Relaxed structures: Li2Sn2C3

Biaxial strain was applied to Li2Sn2C3 in the (0001) plane. Positive strain is tensile. Indices refer to the conventional cell of the ordered crystal (R3m). The atoms and the rest of the lattice relaxed, so that the only stress is the imposed one.

Li2Sn2C3 (R3m), -0.8% biaxial strain in the (0001) plane, relaxed in PBEsol (VASP):
{"group": "R3m", "cell": {"a": 3.465, "c": 27.677}, "sites": [["C", "3a", 0, 0, 0.0065], ["C", "3a", 0, 0, 0.228], ["C", "3a", 0, 0, 0.7885], ["Li", "3a", 0, 0, 0.0928], ["Li", "3a", 0, 0, 0.7099], ["Sn", "3a", 0, 0, 0.3063], ["Sn", "3a", 0, 0, 0.865]]}

Li2Sn2C3 (R3m), +0.8% biaxial strain in the (0001) plane, relaxed in PBEsol (VASP):
{"group": "R3m", "cell": {"a": 3.521, "c": 27.453}, "sites": [["C", "3a", 0, 0, 0.0061], ["C", "3a", 0, 0, 0.2275], ["C", "3a", 0, 0, 0.7881], ["Li", "3a", 0, 0, 0.0933], ["Li", "3a", 0, 0, 0.7098], ["Sn", "3a", 0, 0, 0.3068], ["Sn", "3a", 0, 0, 0.8653]]}

Li2Sn2C3 (R3m), +1.6% biaxial strain in the (0001) plane, relaxed in PBEsol (VASP):
{"group": "R3m", "cell": {"a": 3.549, "c": 27.348}, "sites": [["C", "3a", 0, 0, 0.006], ["C", "3a", 0, 0, 0.2273], ["C", "3a", 0, 0, 0.788], ["Li", "3a", 0, 0, 0.0936], ["Li", "3a", 0, 0, 0.7098], ["Sn", "3a", 0, 0, 0.307], ["Sn", "3a", 0, 0, 0.8655]]}

Li2Sn2C3 (R3m), +1.6% biaxial strain in the (0001) plane, other dimensions held, relaxed in PBEsol (VASP):
{"group": "R3m", "cell": {"a": 3.549, "c": 27.565}, "sites": [["C", "3a", 0, 0, 0.0056], ["C", "3a", 0, 0, 0.2273], ["C", "3a", 0, 0, 0.7883], ["Li", "3a", 0, 0, 0.0938], ["Li", "3a", 0, 0, 0.7098], ["Sn", "3a", 0, 0, 0.3067], ["Sn", "3a", 0, 0, 0.8655]]}
